Relaxed structures from a DFT study of Rh on Sn's site in SnO2 (P42/mnm)

They can include metastable forms and reference structures, such as a clean host or a free molecule. Learned potentials proposed many of the starting structures, and made any amorphous part.

A periodic cell (O48RhSn23, charge -1), relaxed in r2SCAN:
72
Lattice="9.5187 0 0 0 9.5187 0 0 0 9.6027" pbc="T T T"
O 8.078 8.069 -0.001
O 3.837 0.92 1.603
O 8.602 0.912 1.595
Sn 2.354 2.353 1.588
Sn 7.166 2.354 1.591
O 0.923 3.839 1.604
O 5.693 3.827 1.596
O 3.827 5.691 1.597
O 8.597 5.68 1.604
Sn 2.356 7.164 1.59
Sn 7.166 7.165 1.588
O 0.919 8.606 1.595
O 5.683 8.599 1.603
Sn 0.002 -0.001 3.18
Sn 4.76 0 3.201
O 1.461 1.463 3.217
O 6.216 1.454 3.202
O 3.305 3.303 3.187
O 8.067 3.302 3.201
Sn 0.001 4.759 3.2
Sn 4.761 4.759 3.19
O 1.453 6.218 3.201
O 6.215 6.215 3.187
O 3.304 8.065 3.201
O 8.059 8.056 3.216
O 3.846 0.932 4.8
O 8.596 0.922 4.8
Sn 2.394 2.394 4.8
Sn 7.145 2.374 4.8
O 0.935 3.846 4.8
O 5.686 3.835 4.8
O 3.835 5.683 4.799
O 8.586 5.673 4.8
Sn 2.376 7.144 4.8
Sn 7.126 7.125 4.8
O 0.925 8.596 4.8
O 5.675 8.586 4.8
Sn 0 0 6.419
Sn 4.76 0 6.4
O 1.462 1.463 6.383
O 6.217 1.454 6.398
O 3.305 3.303 6.413
O 8.068 3.301 6.398
Sn 0.001 4.76 6.399
Sn 4.76 4.76 6.409
O 1.454 6.217 6.398
O 6.215 6.216 6.413
O 3.305 8.065 6.398
O 8.058 8.056 6.383
O 3.837 0.92 7.996
O 8.602 0.914 8.005
Sn 2.354 2.353 8.012
Sn 7.165 2.355 8.009
O 0.923 3.839 7.996
O 5.693 3.828 8.002
O 3.828 5.691 8.002
O 8.597 5.679 7.996
Sn 2.356 7.165 8.009
Sn 7.166 7.165 8.012
O 0.919 8.606 8.004
O 5.683 8.599 7.997
Rh 0.002 -0.001 9.6
Sn 4.76 0.001 9.601
O 1.443 1.449 9.601
O 6.196 1.468 9.601
O 3.299 3.296 9.601
O 8.054 3.322 9.601
Sn 0.001 4.76 9.601
Sn 4.76 4.76 9.601
O 1.466 6.197 9.601
O 6.221 6.223 9.601
O 3.325 8.051 9.601

A periodic cell (O48RhSn23, charge +1, atomic moments summing to 1.9 μB), relaxed in r2SCAN:
72
Lattice="9.5187 0 0 0 9.5187 0 0 0 9.6027" pbc="T T T"
O 8.629 0.89 1.525
O 0.892 8.629 1.526
O 3.82 0.915 1.595
Sn 2.372 2.371 1.606
Sn 7.136 2.384 1.585
O 0.916 3.821 1.594
O 5.682 3.838 1.593
O 3.839 5.68 1.593
O 8.604 5.699 1.595
Sn 2.385 7.135 1.585
Sn 7.148 7.148 1.607
O 5.699 8.604 1.594
Sn 0.002 0 3.204
Sn 4.76 0 3.199
O 6.243 1.436 3.186
O 1.449 1.451 3.198
O 3.303 3.302 3.195
O 8.084 3.276 3.185
Sn 0.001 4.759 3.199
Sn 4.76 4.76 3.2
O 1.437 6.242 3.186
O 6.217 6.217 3.196
O 3.279 8.082 3.186
O 8.07 8.07 3.198
O 3.847 0.934 4.8
O 8.595 0.924 4.8
Sn 2.387 2.386 4.799
Sn 7.142 2.377 4.8
O 0.936 3.846 4.8
O 5.689 3.831 4.8
O 3.832 5.687 4.8
O 8.585 5.672 4.8
Sn 2.378 7.141 4.8
Sn 7.134 7.133 4.8
O 0.925 8.595 4.8
O 5.674 8.584 4.8
Sn 0.001 0.001 6.396
Sn 4.76 0 6.401
O 1.451 1.449 6.401
O 6.242 1.437 6.414
O 3.304 3.302 6.404
O 8.083 3.277 6.414
Sn 0.001 4.76 6.401
Sn 4.761 4.759 6.4
O 1.437 6.243 6.414
O 6.217 6.217 6.404
O 3.278 8.083 6.414
O 8.072 8.068 6.401
O 3.821 0.915 8.005
Sn 2.372 2.371 7.993
Sn 7.136 2.384 8.015
O 0.917 3.82 8.005
O 5.682 3.838 8.007
O 3.839 5.68 8.007
O 8.604 5.698 8.005
Sn 2.385 7.135 8.015
Sn 7.149 7.148 7.992
O 5.7 8.604 8.005
O 8.629 0.89 8.074
O 0.891 8.629 8.075
Rh 0.001 0 9.601
Sn 4.76 0 9.601
O 1.387 1.387 9.601
O 6.209 1.458 9.601
O 3.276 3.275 9.601
O 8.063 3.31 9.601
Sn 0.001 4.76 9.601
Sn 4.76 4.759 9.601
O 1.458 6.209 9.601
O 6.244 6.244 9.601
O 3.311 8.061 9.601
O 8.133 8.132 9.601

A periodic cell (O48RhSn23, charge +3), relaxed in r2SCAN:
72
Lattice="9.5187 0 0 0 9.5187 0 0 0 9.6027" pbc="T T T"
O 8.636 0.892 1.502
O 0.893 8.634 1.505
O 3.81 0.914 1.582
Sn 2.385 2.391 1.611
Sn 7.128 2.402 1.582
O 0.914 3.818 1.583
O 5.679 3.848 1.585
O 3.846 5.681 1.584
O 8.614 5.718 1.582
Sn 2.398 7.132 1.581
Sn 7.138 7.143 1.612
O 5.71 8.614 1.584
Sn 0.01 0.001 3.204
Sn 4.762 0.004 3.194
O 6.247 1.439 3.175
O 1.451 1.45 3.182
O 3.308 3.309 3.194
O 8.091 3.282 3.175
Sn 0.008 4.768 3.194
Sn 4.763 4.767 3.199
O 1.442 6.247 3.177
O 6.219 6.221 3.196
O 3.283 8.088 3.176
O 8.079 8.078 3.182
O 3.848 0.939 4.792
O 8.597 0.93 4.792
Sn 2.385 2.385 4.79
Sn 7.145 2.386 4.793
O 0.94 3.848 4.793
O 5.694 3.835 4.791
O 3.835 5.693 4.795
O 8.589 5.679 4.793
Sn 2.387 7.145 4.792
Sn 7.145 7.145 4.791
O 0.931 8.598 4.797
O 5.68 8.589 4.793
Sn 0.001 0.009 6.386
Sn 4.768 0.007 6.392
O 6.246 1.444 6.409
O 1.45 1.451 6.401
O 3.311 3.307 6.388
O 8.087 3.283 6.41
Sn 0.004 4.762 6.392
Sn 4.767 4.763 6.388
O 1.44 6.247 6.411
O 6.221 6.219 6.388
O 3.283 8.09 6.411
O 8.079 8.078 6.401
O 3.818 0.914 8.001
Sn 2.392 2.385 7.971
Sn 7.133 2.397 8.007
O 0.916 3.809 8.002
O 5.682 3.845 8.001
O 3.847 5.679 8
O 8.615 5.712 8.001
Sn 2.401 7.128 8.006
Sn 7.145 7.138 7.971
O 5.721 8.615 8.002
O 8.633 0.892 8.084
O 0.892 8.634 8.084
Rh 0.004 0.002 9.595
Sn 4.766 0.005 9.593
O 1.363 1.362 9.592
O 6.22 1.459 9.598
O 3.272 3.271 9.593
O 8.071 3.309 9.597
Sn 0.006 4.765 9.593
Sn 4.763 4.764 9.593
O 1.459 6.22 9.593
O 6.256 6.256 9.593
O 3.309 8.071 9.593
O 8.163 8.163 9.595

A periodic cell (O48RhSn23, charge +3, atomic moments summing to 1.8 μB), relaxed in r2SCAN:
72
Lattice="9.5187 0 0 0 9.5187 0 0 0 9.6027" pbc="T T T"
O 6.214 1.454 0
O 8.067 3.304 0
O 8.633 0.886 1.508
O 0.888 8.633 1.509
O 3.807 0.909 1.59
Sn 2.386 2.386 1.623
Sn 7.125 2.394 1.587
O 0.912 3.81 1.591
O 5.677 3.844 1.593
O 3.843 5.676 1.591
O 8.61 5.711 1.59
Sn 2.395 7.125 1.584
Sn 7.134 7.134 1.623
O 5.71 8.608 1.591
Sn 0.002 -0.001 3.214
Sn 4.759 0 3.201
O 1.446 1.447 3.189
O 6.242 1.435 3.182
O 3.305 3.305 3.206
O 8.085 3.277 3.182
Sn 0.001 4.761 3.201
Sn 4.759 4.76 3.205
O 1.438 6.242 3.181
O 6.214 6.215 3.207
O 3.278 8.082 3.181
O 8.073 8.073 3.19
O 3.843 0.932 4.8
O 8.593 0.926 4.801
Sn 2.378 2.377 4.799
Sn 7.142 2.377 4.799
O 0.934 3.842 4.799
O 5.691 3.83 4.799
O 3.83 5.689 4.801
O 8.586 5.676 4.8
Sn 2.379 7.14 4.8
Sn 7.143 7.142 4.8
O 0.928 8.593 4.8
O 5.678 8.586 4.799
Sn 0.001 0.001 6.387
Sn 4.762 0 6.399
O 1.447 1.446 6.41
O 6.242 1.438 6.418
O 3.306 3.304 6.393
O 8.083 3.277 6.418
Sn 0.001 4.758 6.399
Sn 4.762 4.758 6.395
O 1.436 6.242 6.418
O 6.215 6.214 6.394
O 3.278 8.084 6.417
O 8.075 8.072 6.41
O 3.81 0.91 8.009
Sn 2.387 2.385 7.976
Sn 7.125 2.394 8.016
O 0.911 3.807 8.009
O 5.677 3.843 8.008
O 3.844 5.675 8.007
O 8.608 5.708 8.008
Sn 2.396 7.124 8.012
Sn 7.136 7.134 7.977
O 5.713 8.61 8.009
O 8.632 0.887 8.09
O 0.889 8.632 8.092
Rh 0.001 0 9.6
Sn 4.761 0 9.601
O 1.366 1.366 9.601
O 3.269 3.267 9.601
Sn 0.001 4.76 9.601
Sn 4.76 4.759 9.601
O 1.454 6.215 9.6
O 6.252 6.252 9.601
O 3.306 8.065 9.6
O 8.154 8.152 9.601

A periodic cell (O48RhSn23, atomic moments summing to 1 μB), relaxed in r2SCAN:
72
Lattice="9.5187 0 0 0 9.5187 0 0 0 9.6027" pbc="T T T"
O 3.826 0.915 1.598
O 8.615 0.903 1.562
Sn 2.358 2.357 1.6
Sn 7.154 2.366 1.589
O 0.917 3.826 1.597
O 5.688 3.833 1.593
O 3.832 5.686 1.593
O 8.603 5.692 1.598
Sn 2.367 7.153 1.589
Sn 7.162 7.161 1.6
O 0.906 8.615 1.563
O 5.695 8.604 1.597
Sn 4.761 0 3.2
O 6.228 1.447 3.193
O 1.456 1.457 3.211
O 3.304 3.302 3.188
O 8.074 3.291 3.193
Sn 0.001 4.76 3.2
Sn 4.76 4.759 3.195
O 1.446 6.228 3.193
O 6.216 6.216 3.189
O 3.293 8.072 3.193
O 8.064 8.062 3.211
Sn 0.002 9.518 3.189
O 3.847 0.934 4.8
O 8.596 0.922 4.799
Sn 2.392 2.391 4.8
Sn 7.145 2.376 4.8
O 0.936 3.848 4.8
O 5.687 3.833 4.8
O 3.833 5.685 4.8
O 8.585 5.671 4.8
Sn 2.377 7.143 4.8
Sn 7.129 7.128 4.8
O 0.925 8.596 4.8
O 5.674 8.585 4.8
Sn 0 0.001 6.41
Sn 4.76 0.001 6.4
O 6.228 1.447 6.406
O 1.456 1.456 6.388
O 3.304 3.302 6.411
O 8.075 3.291 6.406
Sn 0.001 4.76 6.4
Sn 4.76 4.759 6.405
O 1.447 6.228 6.406
O 6.216 6.216 6.411
O 3.293 8.072 6.406
O 8.064 8.062 6.388
O 3.826 0.915 8.002
O 8.614 0.904 8.036
Sn 2.358 2.357 8
Sn 7.154 2.366 8.011
O 0.917 3.826 8.002
O 5.688 3.833 8.007
O 3.833 5.686 8.006
O 8.603 5.693 8.002
Sn 2.367 7.153 8.011
Sn 7.162 7.162 8
O 0.906 8.616 8.037
O 5.695 8.604 8.002
Rh 0.001 0 9.601
Sn 4.761 0 9.601
O 1.401 1.402 9.601
O 6.202 1.464 9.601
O 3.28 3.278 9.601
O 8.058 3.317 9.601
Sn 0.001 4.76 9.601
Sn 4.76 4.759 9.601
O 1.463 6.203 9.601
O 6.24 6.24 9.601
O 3.319 8.056 9.601
O 8.119 8.117 9.601

A periodic cell (O48RhSn23, charge +2, atomic moments summing to 1 μB), relaxed in r2SCAN:
72
Lattice="9.5187 0 0 0 9.5187 0 0 0 9.6027" pbc="T T T"
O 6.214 1.455 -0.001
O 8.632 0.887 1.509
O 0.888 8.632 1.509
O 3.811 0.911 1.591
Sn 2.385 2.386 1.622
Sn 7.125 2.395 1.587
O 0.912 3.812 1.591
O 5.676 3.843 1.592
O 3.844 5.675 1.591
O 8.608 5.709 1.591
Sn 2.396 7.124 1.586
Sn 7.134 7.134 1.622
O 5.708 8.608 1.591
Sn 0 0 3.211
Sn 4.76 0 3.203
O 1.446 1.447 3.19
O 6.244 1.434 3.182
O 3.305 3.304 3.203
O 8.086 3.275 3.182
Sn 0.002 4.76 3.203
Sn 4.76 4.76 3.207
O 1.436 6.244 3.181
O 6.215 6.215 3.204
O 3.277 8.084 3.181
O 8.072 8.073 3.19
O 3.844 0.935 4.8
O 8.594 0.925 4.801
Sn 2.381 2.379 4.8
Sn 7.141 2.379 4.8
O 0.936 3.844 4.8
O 5.69 3.829 4.8
O 3.83 5.689 4.8
O 8.585 5.675 4.8
Sn 2.38 7.14 4.799
Sn 7.14 7.139 4.8
O 0.926 8.593 4.799
O 5.676 8.584 4.8
Sn 0.001 -0.001 6.388
Sn 4.761 0.001 6.397
O 1.448 1.446 6.409
O 6.244 1.435 6.419
O 3.305 3.304 6.396
O 8.085 3.276 6.419
Sn 0.001 4.759 6.397
Sn 4.76 4.759 6.393
O 1.435 6.244 6.418
O 6.215 6.214 6.396
O 3.276 8.085 6.418
O 8.074 8.072 6.409
O 3.812 0.911 8.009
Sn 2.387 2.384 7.977
Sn 7.125 2.396 8.014
O 0.912 3.81 8.009
O 5.676 3.844 8.008
O 3.844 5.676 8.007
O 8.609 5.707 8.009
Sn 2.396 7.125 8.013
Sn 7.135 7.133 7.977
O 5.71 8.607 8.009
O 8.633 0.887 8.091
O 0.888 8.631 8.091
Rh 0.001 0 9.602
Sn 4.761 0 9.601
O 1.372 1.371 9.601
O 3.269 3.268 9.601
O 8.065 3.306 9.602
Sn 0.001 4.76 9.601
Sn 4.76 4.759 9.601
O 1.456 6.213 9.601
O 6.251 6.25 9.601
O 3.307 8.064 9.601
O 8.148 8.147 9.601

A periodic cell (O48RhSn23, charge +2, atomic moments summing to 2.7 μB), relaxed in r2SCAN:
72
Lattice="9.5187 0 0 0 9.5187 0 0 0 9.6027" pbc="T T T"
O 8.632 0.893 1.522
O 0.894 8.632 1.523
O 3.824 0.918 1.593
Sn 2.377 2.376 1.607
Sn 7.14 2.389 1.586
O 0.92 3.824 1.592
O 5.685 3.842 1.592
O 3.842 5.683 1.592
O 8.608 5.702 1.593
Sn 2.39 7.139 1.585
Sn 7.151 7.15 1.608
O 5.704 8.607 1.593
Sn 0.005 0.005 3.204
Sn 4.765 0.005 3.198
O 6.247 1.44 3.185
O 1.452 1.454 3.196
O 3.308 3.307 3.194
O 8.089 3.28 3.184
Sn 0.006 4.763 3.198
Sn 4.765 4.763 3.2
O 1.441 6.246 3.184
O 6.22 6.22 3.196
O 3.283 8.087 3.184
O 8.075 8.075 3.195
O 3.85 0.939 4.798
O 8.599 0.927 4.8
Sn 2.39 2.389 4.798
Sn 7.147 2.382 4.799
O 0.941 3.85 4.799
O 5.693 3.834 4.799
O 3.834 5.691 4.798
O 8.588 5.676 4.798
Sn 2.383 7.146 4.798
Sn 7.141 7.139 4.798
O 0.929 8.598 4.798
O 5.678 8.587 4.799
Sn 0.006 0.004 6.394
Sn 4.765 0.004 6.399
O 6.246 1.44 6.413
O 1.454 1.452 6.4
O 3.308 3.307 6.402
O 8.089 3.281 6.413
Sn 0.006 4.764 6.399
Sn 4.764 4.764 6.397
O 1.44 6.247 6.413
O 6.221 6.22 6.401
O 3.282 8.088 6.412
O 8.076 8.073 6.401
O 3.824 0.918 8.004
Sn 2.377 2.376 7.99
Sn 7.14 2.389 8.012
O 0.92 3.823 8.004
O 5.685 3.842 8.005
O 3.842 5.684 8.005
O 8.607 5.702 8.004
Sn 2.39 7.139 8.012
Sn 7.151 7.15 7.989
O 5.705 8.607 8.004
O 8.632 0.893 8.074
O 0.894 8.632 8.075
Rh 0.003 0.003 9.6
Sn 4.765 0.005 9.599
O 1.389 1.389 9.6
O 6.215 1.462 9.6
O 3.28 3.278 9.599
O 8.067 3.313 9.6
Sn 0.006 4.764 9.599
Sn 4.764 4.763 9.6
O 1.462 6.215 9.6
O 6.248 6.248 9.6
O 3.315 8.066 9.6
O 8.137 8.135 9.6

A periodic cell (O96RhSn47, charge -1), relaxed in r2SCAN:
144
Lattice="-9.5187 -9.5187 0 9.5187 -9.5187 0 0 -9.5187 9.6027" pbc="T T T"
O 1.445 -17.59 0
O -1.47 -15.71 0
Sn -0.002 -14.282 0
O -3.302 -12.82 0
O 1.451 -12.819 0
O -6.19 -10.99 0
O -1.453 -10.972 0
O 3.3 -10.97 0
Sn -4.763 -9.521 0
Sn 0 -9.519 0
Sn 4.763 -9.516 0
O -3.301 -8.068 0
O 1.453 -8.066 0
O 6.19 -8.047 0
O -6.216 -6.216 0
O -1.451 -6.218 0
O 3.301 -6.218 0
Sn -4.759 -4.76 0
Sn 0.002 -4.756 0
Sn 4.759 -4.76 0
O -3.303 -3.303 0
O 1.47 -3.327 0
O -1.445 -1.448 0
Rh 0 0 0
O -0.92 -18.12 1.59
Sn -2.358 -16.68 1.592
Sn 2.356 -16.681 1.587
O -3.829 -15.208 1.601
O 0.924 -15.193 1.603
O 3.833 -13.352 1.6
O -5.69 -13.349 1.601
O -0.921 -13.345 1.601
Sn -7.161 -11.876 1.592
Sn -2.378 -11.896 1.603
Sn 2.378 -11.897 1.602
Sn 7.163 -11.875 1.587
O -8.598 -10.435 1.59
O -3.826 -10.44 1.601
O 0.924 -10.442 1.605
O 5.675 -10.442 1.603
O -5.675 -8.595 1.603
O -0.924 -8.595 1.605
O 3.826 -8.598 1.601
Sn -2.379 -7.14 1.602
Sn 2.377 -7.141 1.603
O -3.833 -5.686 1.6
O 0.921 -5.692 1.601
O -0.925 -3.845 1.603
O -1.459 -20.498 3.211
Sn 0 -19.038 3.162
O -3.308 -17.582 3.202
O 1.459 -17.577 3.211
O -6.214 -15.733 3.201
O -1.455 -15.73 3.201
O 3.304 -15.734 3.189
Sn -4.759 -14.278 3.194
Sn -0.002 -14.278 3.201
Sn 4.759 -14.278 3.2
O -8.064 -12.826 3.202
O -3.304 -12.823 3.201
O 1.453 -12.821 3.203
O 6.215 -12.822 3.189
O -6.211 -10.975 3.202
O -1.455 -10.975 3.205
O 3.302 -10.972 3.203
Sn -4.759 -9.52 3.201
Sn 0 -9.519 3.215
Sn 4.759 -9.517 3.201
O -3.302 -8.065 3.203
O 1.455 -8.063 3.205
O -1.453 -6.217 3.203
Sn 0.001 -4.76 3.201
O 0.923 -19.961 4.791
O -5.68 -18.11 4.801
O -0.924 -18.114 4.791
O 3.838 -18.11 4.801
Sn -7.135 -16.653 4.807
Sn -2.377 -16.661 4.797
Sn 2.384 -16.653 4.795
O -8.591 -15.198 4.801
O -3.834 -15.203 4.8
O 0.928 -15.198 4.801
O 5.684 -15.203 4.803
O -5.684 -13.353 4.8
O -0.928 -13.358 4.801
O 3.834 -13.353 4.803
O 8.591 -13.358 4.801
Sn -7.142 -11.896 4.797
Sn -2.384 -11.903 4.807
Sn 2.377 -11.896 4.806
Sn 7.134 -11.903 4.795
O -3.839 -10.446 4.801
O 0.924 -10.442 4.812
O 5.68 -10.447 4.801
O -0.923 -8.596 4.812
Sn -2.377 -7.142 4.806
Sn -0.002 -23.797 6.402
O 1.453 -22.339 6.4
O -1.456 -20.493 6.397
O 3.302 -20.491 6.4
Sn -4.759 -19.039 6.402
Sn 0 -19.038 6.388
Sn 4.759 -19.036 6.402
O -3.302 -17.584 6.4
O 1.455 -17.582 6.397
O 6.211 -17.582 6.401
O -6.215 -15.734 6.414
O -1.454 -15.736 6.4
O 3.304 -15.733 6.401
O 8.063 -15.73 6.401
Sn -4.76 -14.278 6.402
Sn 0.002 -14.278 6.402
Sn 4.759 -14.278 6.409
O -3.304 -12.822 6.414
O 1.455 -12.826 6.401
O 6.214 -12.823 6.401
O -1.459 -10.979 6.392
O 3.308 -10.975 6.401
Sn 0 -9.519 6.441
O 1.459 -8.059 6.392
O 0.924 -24.711 7.999
O -0.922 -22.864 8.002
O 3.832 -22.87 8.003
Sn -2.378 -21.415 8
Sn 2.379 -21.416 8.001
O -3.826 -19.959 8.001
O 0.923 -19.961 7.998
O 5.674 -19.961 8
O -5.675 -18.114 8
O -0.924 -18.114 7.998
O 3.826 -18.116 8.001
O 8.598 -18.121 8.013
Sn -7.163 -16.682 8.015
Sn -2.379 -16.659 8.001
Sn 2.377 -16.66 8
Sn 7.161 -16.68 8.011
O -3.833 -15.205 8.003
O 0.921 -15.211 8.001
O 5.69 -15.208 8.002
O -0.925 -13.364 7.999
O 3.829 -13.349 8.002
Sn -2.356 -11.875 8.015
Sn 2.358 -11.876 8.011
O 0.92 -10.437 8.013

A periodic cell (O96RhSn47, charge +1, atomic moments summing to 1.9 μB), relaxed in r2SCAN:
144
Lattice="-9.5187 -9.5187 0 9.5187 -9.5187 0 0 -9.5187 9.6027" pbc="T T T"
O -1.452 -15.733 0
Sn -0.001 -14.272 0
O -3.304 -12.823 0
O 1.459 -12.828 0
O -6.214 -10.971 0
O -1.456 -10.974 0
O 3.309 -10.978 0
Sn -4.754 -9.519 0
Sn 0 -9.518 0
Sn 4.754 -9.518 0
O -8.133 -8.133 0
O -3.309 -8.06 0
O 1.455 -8.063 0
O 6.214 -8.066 0
O -6.242 -6.242 0
O -1.459 -6.21 0
O 3.304 -6.215 0
Sn -4.76 -4.759 0
Sn 0.001 -4.765 0
Sn 4.759 -4.759 0
O -3.277 -3.276 0
O 1.452 -3.304 0
O -1.386 -1.386 0
Rh 0 0 0
O -0.892 -18.148 1.526
O -8.629 -10.41 1.526
Sn -2.384 -16.654 1.588
Sn 2.374 -16.663 1.611
O -3.834 -15.203 1.6
O 0.919 -15.222 1.592
O -5.685 -13.352 1.6
O -0.923 -13.358 1.603
O 3.837 -13.356 1.595
Sn -7.135 -11.902 1.588
Sn -2.38 -11.898 1.6
Sn 2.379 -11.897 1.6
Sn 7.145 -11.893 1.611
O -3.839 -10.442 1.603
O 0.925 -10.443 1.602
O 5.703 -10.437 1.592
O -5.704 -8.6 1.592
O -0.925 -8.594 1.602
O 3.839 -8.595 1.603
Sn -2.379 -7.14 1.6
Sn 2.379 -7.139 1.6
O -3.837 -5.681 1.595
O 0.923 -5.679 1.603
O -0.919 -3.816 1.592
O -1.449 -20.487 3.196
Sn 0 -19.037 3.201
O -3.277 -17.602 3.187
O 1.449 -17.588 3.196
O -1.434 -15.761 3.186
O -6.213 -15.732 3.198
O 3.302 -15.736 3.201
Sn -4.759 -14.278 3.199
Sn 0.004 -14.282 3.2
Sn 4.759 -14.278 3.202
O -8.084 -12.795 3.186
O -3.305 -12.824 3.198
O 1.458 -12.827 3.201
O 6.217 -12.82 3.201
O -6.243 -10.953 3.186
O -1.455 -10.974 3.202
O 3.308 -10.977 3.201
Sn -4.763 -9.515 3.2
Sn 0 -9.519 3.202
Sn 4.763 -9.522 3.2
O -3.309 -8.06 3.201
O 1.455 -8.064 3.202
O -1.459 -6.21 3.201
Sn -0.004 -4.756 3.2
Sn -2.381 -21.419 4.807
O 0.924 -19.961 4.793
O -5.681 -18.11 4.799
O -0.924 -18.113 4.793
O 3.837 -18.11 4.804
Sn -2.379 -16.659 4.799
Sn 2.381 -16.656 4.807
O -8.592 -15.2 4.798
O -3.833 -15.204 4.798
O 0.927 -15.2 4.804
O 5.686 -15.204 4.805
O -5.686 -13.352 4.798
O -0.927 -13.356 4.799
O 3.833 -13.352 4.805
O 8.591 -13.356 4.804
Sn -7.14 -11.897 4.799
Sn -2.381 -11.9 4.796
Sn 2.378 -11.897 4.804
O -3.837 -10.445 4.798
O 0.924 -10.443 4.81
O 5.681 -10.446 4.804
O -0.924 -8.595 4.81
Sn -2.378 -7.14 4.804
Sn 2.381 -7.137 4.796
Sn 0.004 -23.8 6.403
O 1.458 -22.346 6.401
O -1.455 -20.492 6.401
O 3.308 -20.496 6.401
Sn -4.763 -19.034 6.403
Sn 0 -19.037 6.401
Sn 4.763 -19.041 6.403
O -3.309 -17.579 6.401
O 1.455 -17.582 6.401
O 6.243 -17.603 6.416
O 8.084 -15.761 6.416
O -6.217 -15.736 6.402
O -1.459 -15.729 6.401
O 3.305 -15.732 6.404
Sn -4.76 -14.278 6.401
Sn -0.004 -14.274 6.403
Sn 4.759 -14.278 6.404
O -3.302 -12.82 6.402
O 1.434 -12.795 6.416
O 6.213 -12.824 6.404
O -1.449 -10.968 6.407
O 3.276 -10.954 6.416
Sn 0 -9.519 6.402
O 1.449 -8.069 6.407
O 0.919 -24.741 8.011
O -0.924 -22.876 8
O 3.837 -22.875 8.008
Sn -2.38 -21.417 8.003
Sn 2.379 -21.416 8.002
O -3.839 -19.961 8
O 0.925 -19.962 8.001
O 5.703 -19.956 8.011
O -5.704 -18.119 8.011
O -0.925 -18.113 8.001
O 3.839 -18.114 8
Sn -7.145 -16.663 7.992
Sn -2.379 -16.659 8.002
Sn 2.379 -16.658 8.003
Sn 7.135 -16.654 8.015
O -3.838 -15.2 8.008
O 0.923 -15.198 8
O 5.685 -15.203 8.003
O 3.834 -13.353 8.003
O -0.919 -13.334 8.011
Sn -2.374 -11.893 7.992
Sn 2.383 -11.902 8.015
O 8.628 -18.146 8.077
O 0.892 -10.409 8.076

A periodic cell (O96RhSn47, atomic moments summing to 1 μB), relaxed in r2SCAN:
144
Lattice="-9.5187 -9.5187 0 9.5187 -9.5187 0 0 -9.5187 9.6027" pbc="T T T"
O -1.46 -15.722 0
Sn -0.006 -14.274 0
O -3.302 -12.82 0
O 1.454 -12.824 0
O -6.202 -10.98 0
O -1.454 -10.973 0
O 3.305 -10.973 0
Sn -4.755 -9.525 0
Sn 0 -9.519 0
Sn 4.755 -9.513 0
O -8.116 -8.115 0
O -3.305 -8.065 0
O 1.454 -8.065 0
O 6.202 -8.058 0
O -6.236 -6.236 0
O -1.454 -6.214 0
O 3.302 -6.217 0
Sn -4.759 -4.759 0
Sn 0.006 -4.764 0
Sn 4.759 -4.76 0
O -3.283 -3.283 0
O 1.46 -3.316 0
O -1.403 -1.404 0
Rh 0 0 0
O -0.908 -18.131 1.559
Sn -2.371 -16.667 1.589
Sn 2.363 -16.675 1.605
O -3.831 -15.206 1.601
O 0.92 -15.21 1.595
O -5.687 -13.35 1.601
O -0.921 -13.351 1.604
O 3.835 -13.354 1.595
Sn -7.148 -11.89 1.589
Sn -2.379 -11.898 1.602
Sn 2.378 -11.897 1.601
Sn 7.156 -11.882 1.604
O -8.611 -10.425 1.559
O -3.832 -10.44 1.604
O 0.924 -10.443 1.604
O 5.692 -10.438 1.595
O -5.692 -8.599 1.595
O -0.924 -8.595 1.604
O 3.832 -8.598 1.604
Sn -2.378 -7.14 1.601
Sn 2.379 -7.14 1.602
O -3.835 -5.684 1.594
O 0.921 -5.687 1.604
O -0.92 -3.827 1.595
O -1.454 -20.492 3.206
Sn 0 -19.037 3.177
O -3.292 -17.592 3.195
O 1.453 -17.583 3.206
O -6.214 -15.733 3.201
O -1.446 -15.746 3.194
O 3.303 -15.734 3.194
Sn -4.76 -14.278 3.195
Sn 0.001 -14.281 3.201
Sn 4.759 -14.278 3.199
O -8.073 -12.811 3.195
O -3.305 -12.823 3.201
O 1.456 -12.825 3.201
O 6.215 -12.822 3.194
O -6.227 -10.965 3.195
O -1.455 -10.974 3.205
O 3.306 -10.975 3.201
Sn -4.762 -9.518 3.201
Sn 0 -9.519 3.21
Sn 4.762 -9.52 3.201
O -3.306 -8.062 3.201
O 1.455 -8.063 3.205
O -1.456 -6.213 3.201
Sn -0.001 -4.757 3.201
O 0.923 -19.961 4.789
O -5.681 -18.11 4.8
O -0.924 -18.114 4.789
O 3.838 -18.111 4.803
Sn -7.135 -16.653 4.803
Sn -2.379 -16.659 4.798
Sn 2.384 -16.654 4.8
O -8.592 -15.199 4.8
O -3.834 -15.203 4.8
O 0.927 -15.199 4.803
O 5.684 -15.203 4.802
O -5.684 -13.353 4.801
O -0.927 -13.357 4.8
O 3.834 -13.353 4.803
O 8.592 -13.357 4.803
Sn -7.14 -11.897 4.798
Sn -2.384 -11.903 4.803
Sn 2.378 -11.897 4.805
Sn 7.135 -11.903 4.8
O -3.838 -10.446 4.8
O 0.924 -10.442 4.814
O 5.681 -10.446 4.803
O -0.924 -8.595 4.814
Sn -2.379 -7.14 4.805
Sn 0.001 -23.799 6.402
O 1.456 -22.343 6.402
O -1.456 -20.493 6.398
O 3.306 -20.494 6.402
Sn -4.762 -19.036 6.402
Sn 0 -19.037 6.393
Sn 4.762 -19.038 6.402
O -3.306 -17.581 6.402
O 1.455 -17.582 6.398
O 6.226 -17.592 6.408
O -6.215 -15.734 6.409
O -1.456 -15.732 6.402
O 3.304 -15.733 6.402
O 8.073 -15.746 6.408
Sn -4.76 -14.278 6.404
Sn -0.001 -14.275 6.402
Sn 4.759 -14.278 6.408
O -3.304 -12.822 6.409
O 1.446 -12.811 6.408
O 6.214 -12.823 6.402
O -1.454 -10.973 6.397
O 3.292 -10.965 6.408
Sn 0 -9.519 6.425
O 1.454 -8.065 6.397
O 0.92 -24.729 8.008
O -0.921 -22.869 7.999
O 3.834 -22.872 8.008
Sn -2.379 -21.417 8.001
Sn 2.379 -21.416 8.002
O -3.832 -19.959 7.999
O 0.924 -19.961 7.999
O 5.692 -19.957 8.008
O -5.692 -18.118 8.008
O -0.924 -18.114 7.999
O 3.832 -18.116 7.999
O 8.611 -18.131 8.044
Sn -7.156 -16.674 7.998
Sn -2.378 -16.659 8.002
Sn 2.379 -16.659 8.001
Sn 7.148 -16.667 8.014
O -3.835 -15.203 8.008
O 0.921 -15.206 7.999
O 5.687 -15.206 8.002
O 3.831 -13.351 8.002
O -0.92 -13.346 8.008
Sn -2.363 -11.882 7.998
Sn 2.371 -11.889 8.014
O 0.907 -10.425 8.044
